Crystal record: WPd3In2 (P4/mmm)

WPd3In2 was built from WNi3Zn2 (P4/mmm) by replacing Zn by Mg, then replacing Mg by In, then replacing Ni by Pd.

Our DFT code relaxed the cell in r2SCAN, with our DFT code's soft PAW datasets, plane waves to 500 eV, Gaussian smearing of 0.1 eV. A copy was also relaxed with the hybrid HSE06 (our DFT code), PBEsol (our DFT code) and the machine-learned potential PET-OMat-S.

Computing times, on virtual CPUs of a shared AMD EPYC server
Method | k-points | One run
r2SCAN (our DFT code) | 12×12×4 | 51 s on 1 CPU
PBEsol (our DFT code) | 12×12×4 | 30 s on 1 CPU
LAK (VASP) | 12×12×4 | not given
SCAN+rVV10 (VASP) | 12×12×4 | not given
HSE06 (our DFT code) | 10×10×3 | 38 s on 4 CPUs
PET-OMat-S | n/a | under 1 s on 1 CPU
One run is the wall time to compute the 6-atom cell from scratch, at fixed geometry with those k-points, plus any analysis of its bands, orbitals and charges, which differs between methods.

A machine-learned potential finds that this structure, once disturbed, distorts and gains at least 11 meV per atom. HSE06 tends to make a metal's bands too wide and its moments too large, so a GGA is often nearer to measurement. The density of states is a broadened average over interpolated bands, and can be 20% or more from the value at the Fermi level itself.

Property | Method and value
Formation energy (eV/atom) | r2SCAN gives −0.217, HSE06 gives −0.300, PBEsol gives −0.233, PET-OMat-S gives −0.205
Volume per atom (Å³) | r2SCAN gives 16.56, HSE06 gives 16.49, PBEsol gives 16.27, PET-OMat-S gives 17.02
Bulk modulus (GPa) | HSE06 gives 168, PBEsol gives 174, PET-OMat-S gives 143
Density of states at E_F (states/eV per atom) | r2SCAN gives 0.52, HSE06 gives 0.46, PBEsol gives 0.54
Shear modulus (GPa) | HSE06 gives 54, PBEsol gives 54, PET-OMat-S gives 43
Debye temperature from elasticity (K) | HSE06 gives 275, PBEsol gives 274, PET-OMat-S gives 247

It has no band gap in r2SCAN, and the states at the Fermi level are mainly W d, Pd d and In p. It has none in HSE06 either.

At 0 K, r2SCAN finds no imaginary vibration at the zone centre, though PET-OMat-S finds it unstable, with imaginary vibration in a supercell of 24 atoms (down to 72i cm⁻¹).

The crystal is tetragonal (P4/mmm). Its primitive cell in POSCAR format:
WPd3In2
1.0
2.9335 0 0
0 2.9335 0
0 0 11.5437
Pd In W
3 2 1
Direct
0.5 0.5 0.5
0.5 0.5 0.1588
0.5 0.5 0.8412
0 0 0.3312
0 0 0.6688
0 0 0